Ce2Pt4ZnAl3 (P-4m2)

This crystal was derived from La2Pt4ZnSn3 (P-4m2) by replacing La by Ce, then replacing Sn by Al.

GPAW relaxed the cell in PBEsol, with GPAW's PBE PAW data sets, plane waves to 550 eV, Gaussian smearing of 0.1 eV. That geometry also served for r2SCAN (GPAW) and LDA (VASP). A copy was also relaxed with the machine-learned potential PET-OMat-S.

Computing times, on virtual CPUs of a shared Intel Xeon server
Method | k-points | One run
PBEsol (GPAW) | 7×7×3 | 2.4 min on 8 CPUs
LDA (VASP) | 7×7×3 | not given
r2SCAN (GPAW) | 7×7×3 | 4.8 min on 8 CPUs
PET-OMat-S | n/a | under 1 s on 1 CPU
One run is the wall time to compute the 10-atom cell from scratch, at fixed geometry with those k-points, plus any analysis of its bands, orbitals and charges, which differs between methods.

The density of states is a broadened average over interpolated bands, and can be 20% or more from the value at the Fermi level itself. The spins were started parallel, and another order may lie lower.

Property | Method and value
Formation energy (eV/atom) | PBEsol gives −0.916, PET-OMat-S gives −0.990
Spin moment per atom (μB) | PBEsol gives 0.13, r2SCAN gives 0.18, LDA gives 0.07
Volume per atom (Å³) | PBEsol gives 18.32, PET-OMat-S gives 19.00
Bulk modulus (GPa) | PET-OMat-S gives 109
Density of states at E_F (states/eV per atom) | PBEsol gives 1.59, r2SCAN gives 1.34, LDA gives 1.65

It has no band gap in PBEsol, and the states at the Fermi level are mainly Ce f. In VASP, PBEsol gives a density of states at E_F of 1.44 states/eV per atom. OFR2 in the program VASP has no result, as it failed a test of convergence.

At 0 K, PET-OMat-S finds no imaginary vibration in a supercell of 40 atoms.

The crystal is tetragonal (P-4m2). Its primitive cell in extended XYZ format, in Å:
10
Lattice="0 -2.9115 2.9115 0 2.9115 2.9115 -10.8058 0 0" pbc="T T T"
Zn -5.403 0 2.912
Al -5.403 0 0
Al -9.4 1.456 1.456
Al -1.406 -1.456 1.456
Ce -2.771 1.456 1.456
Ce -8.035 -1.456 1.456
Pt 0 0 0
Pt 0 0 2.912
Pt -6.932 1.456 1.456
Pt -3.873 -1.456 1.456